Relaxed structures: PtCdAl2

Films of PtCdAl2 with (10-10) faces were cut to different thicknesses. Each has the bulk's composition, and bare surfaces. Indices refer to the conventional cell of the ordered crystal (P-3m1). The in-plane lattice was held at the bulk's, and all atoms relaxed.

The (10-10) surface of PtCdAl2 (P-3m1), 3.6 Å film, relaxed in PBEsol (VASP):
4
Lattice="4.1025 0 0 0 5.4005 0 0 0 15.3713" pbc="T T F"
Al 0 0.001 6.34
Pt 2.051 0 7.686
Cd 2.051 2.7 7.686
Al 0 5.399 9.031

The (10-10) surface of PtCdAl2 (P-3m1), 10.7 Å film, relaxed in PBEsol (VASP):
12
Lattice="4.1025 0 0 0 5.4005 0 0 0 22.4854" pbc="T T F"
Al 0 1.401 7.207
Pt 2.051 0.249 7.779
Cd 2.051 2.982 7.947
Al 0 4.551 8.852
Al 2.051 0.92 10.136
Pt 0 0 11.243
Cd 0 2.7 11.243
Al 2.051 4.48 12.349
Al 0 0.85 13.634
Cd 2.051 2.418 14.538
Pt 2.051 5.151 14.707
Al 0 4 15.278

The (10-10) surface of PtCdAl2 (P-3m1), 14.2 Å film, relaxed in PBEsol (VASP):
16
Lattice="4.1025 0 0 0 5.4005 0 0 0 26.0424" pbc="T T F"
Al 0 1.346 7.151
Pt 2.051 0.184 7.709
Cd 2.051 2.914 7.947
Al 0 4.502 8.811
Al 2.051 0.807 10.084
Cd 0 2.677 11.145
Pt 0 5.358 11.216
Al 2.051 4.573 12.462
Al 0 0.827 13.58
Pt 2.051 0.042 14.826
Cd 2.051 2.724 14.898
Al 0 4.593 15.958
Al 2.051 0.899 17.231
Cd 0 2.487 18.095
Pt 0 5.216 18.334
Al 2.051 4.054 18.891
